Tetragonal Sn2AlTaO6 from first principles

Sn2AlTaO6 was modelled from Pb2InTaO6 (P4/mmm; itself made from PbTiO3 by substitution) by replacing Pb by Ca, then replacing In by Al, then replacing Ca by Sn.

How was it computed?
PBE: plane-wave DFT (GPAW), gave the structure
PBE0: hybrid DFT (our DFT code), at the PBE geometry
MACE-MPA-0: machine-learned potential, relaxed for itself

Computing times, on virtual CPUs of a shared Intel Xeon (Granite Rapids) server
Method | k-points | One run
PBE (GPAW) | 7×7×4 | 3.3 min on 2 CPUs
rSCAN (VASP) | 7×7×4 | not given
PBE0 (our DFT code) | 4×4×2 | not given
MACE-MPA-0 | n/a | under 1 s on 1 CPU
One run is the wall time to compute the 10-atom cell from scratch, at fixed geometry with those k-points, plus any analysis of its bands, orbitals and charges, which differs between methods.

A machine-learned potential finds that this structure, once disturbed, distorts and gains at least 43 meV per atom.

Where are the atoms?
The crystal is tetragonal (P4/mmm). Its primitive cell in extended XYZ format, in Å:
10
Lattice="3.9637 0 0 0 3.9637 0 0 0 7.8677" pbc="T T T"
O 0 1.982 0
O 1.982 0 0
O 1.982 1.982 5.942
O 0 1.982 3.934
O 1.982 0 3.934
O 1.982 1.982 1.926
Al 1.982 1.982 0
Ta 1.982 1.982 3.934
Sn 0 0 6.205
Sn 0 0 1.663

Ta has 6 O at 1.98 to 2.01 Å; Al has 6 O at 1.93 to 1.98 Å; Sn has 4 O at 2.59 Å.

What is known of its stability?
At 0 K, PBE finds it unstable, with imaginary vibration at the zone centre (down to 145i cm⁻¹).

What does the calculation predict?
Property | PBE | PBE0 | MACE-MPA-0
Band gap (eV) | 1.24 | 2.91 | n/a
Formation energy (eV/atom) | −2.087 | n/a | −2.262
Volume per atom (Å³) | 12.36 | n/a | 12.44
Harmonic-mean hole mass (m_e) | 0.37 | n/a | n/a
Highest TO phonon at Γ (cm⁻¹) | 719 | n/a | 648

In PBE the gap is direct; the valence edge is mainly O p and Sn s; the conduction edge is mainly Ta d.